Computed properties of Ba4Pt2AuZn (P-6m2)

This crystal was modelled from Ba4Rh2AuZn (P-6m2) by replacing Rh by Pt.

We optimised the atoms and lattice with plane-wave r2SCAN in our DFT code, keeping the symmetry. We then ran the hybrid HSE06 (our DFT code) on the result. For comparison we relaxed it with PBEsol (our DFT code) and the machine-learned potential SevenNet-0.

Computing times, on virtual CPUs of a shared AMD EPYC server
Method | k-points | One run
r2SCAN (our DFT code) | 10×10×3 | 1.8 min on 1 CPU
r2SCAN (VASP) | 10×10×3 | not given
PBEsol (our DFT code) | 10×10×3 | 67 s on 1 CPU
r2SCAN+rVV10 (our DFT code) | 10×10×3 | 68 s on 1 CPU
HSE06 (our DFT code) | 8×8×3 | 2.7 min on 8 CPUs
SevenNet-0 | n/a | under 1 s on 1 CPU
One run is the wall time to compute the 8-atom cell from scratch, at fixed geometry with those k-points, plus any analysis of its bands, orbitals and charges, which differs between methods.

HSE06 tends to make a metal's bands too wide and its moments too large, so a GGA is often nearer to measurement. The density of states is a broadened average over interpolated bands, and can be 20% or more from the value at the Fermi level itself. A review of the runs doubts the density of states, as the average over energy may be far from the value at the Fermi level itself, and can even change the other way.

Hexagonal, P-6m2 (No. 187), with a = 4.666 Å, c = 16.760 Å
Zn 1b (0, 0, 1/2)
Pt 1c (1/3, 2/3, 0), 1d (1/3, 2/3, 1/2)
Ba 2i (2/3, 1/3, 0.3798), 2g (0, 0, 0.1187)
Au 1e (2/3, 1/3, 0)

Property | r2SCAN | HSE06 | PBEsol | SevenNet-0
Formation energy (eV/atom) | −0.649 | n/a | −0.548 | −0.735
Volume per atom (Å³) | 39.51 | n/a | 37.24 | 40.11
Density of states at E_F (states/eV per atom) | 0.68 | 0.59 | 0.74 | n/a

It has no band gap in r2SCAN. It has none in HSE06 either.

At 0 K, SevenNet-0 finds a vibration that is very soft or unstable.